Cubic LiAgZnIn from first principles

This crystal was modelled from PdAgZnIn (F-43m) by replacing Pd by Li.

r2SCAN: meta-GGA DFT (our DFT code), gave the structure
HSE06: hybrid DFT (our DFT code), relaxed for itself
PBEsol: plane-wave DFT (our DFT code), relaxed for itself
PET-OMAD-S: machine-learned potential, relaxed for itself

Computing times, on virtual CPUs of a shared AMD EPYC server
Method | k-points | One run
r2SCAN (our DFT code) | 10×10×10 | 28 s on 1 CPU
r2SCAN (VASP) | 10×10×10 | not given
PBEsol (our DFT code) | 10×10×10 | 18 s on 1 CPU
rMGGAC (VASP) | 10×10×10 | not given
r2SCAN+SOC (our DFT code) | 10×10×10 | 42 s on 1 CPU
HSE06 (our DFT code) | 8×8×8 | 32 s on 4 CPUs
HSE12 (our DFT code) | 8×8×8 | 32 s on 4 CPUs
PET-OMAD-S | n/a | under 1 s on 1 CPU
One run is the wall time to compute the 4-atom cell from scratch, at fixed geometry with those k-points, plus any analysis of its bands, orbitals and charges, which differs between methods.

A machine-learned potential finds that this structure, once disturbed, distorts and gains at least 19 meV per atom. HSE06 tends to make a metal's bands too wide and its moments too large, so a GGA is often nearer to measurement. The density of states is a broadened average over interpolated bands, and can be 20% or more from the value at the Fermi level itself.

data_LiAgZnIn
_symmetry_space_group_name_H-M 'F-43m'
_symmetry_Int_Tables_number 216
_cell_length_a 6.48
_cell_length_b 6.48
_cell_length_c 6.48
_cell_angle_alpha 90
_cell_angle_beta 90
_cell_angle_gamma 90
loop_
_atom_site_label
_atom_site_fract_x
_atom_site_fract_y
_atom_site_fract_z
Zn1 0.25 0.25 0.25
Li1 0 0 0
Ag1 0 0 0.5
In1 0.25 0.25 0.75

Formation energy (eV/atom): r2SCAN gives −0.161, HSE06 gives −0.180, PBEsol gives −0.175, PET-OMAD-S gives −0.189
Volume per atom (Å³): r2SCAN gives 17.01, HSE06 gives 17.34, PBEsol gives 16.62, PET-OMAD-S gives 16.59
Bulk modulus (GPa): HSE06 gives 58, PBEsol gives 67, PET-OMAD-S gives 65
Density of states at E_F (states/eV per atom): r2SCAN gives 0.24, HSE06 gives 0.22, PBEsol gives 0.25
Shear modulus (GPa): HSE06 gives 19, PBEsol gives 18, PET-OMAD-S gives 16
Highest phonon at Γ (cm⁻¹): HSE06 gives 303, PBEsol gives 310, PET-OMAD-S gives 314

It has no band gap in r2SCAN. It has none in HSE06 or HSE12 either.

At 0 K, PBEsol finds no imaginary vibration at the zone centre, though PET-OMAD-S finds a vibration that is very soft or unstable.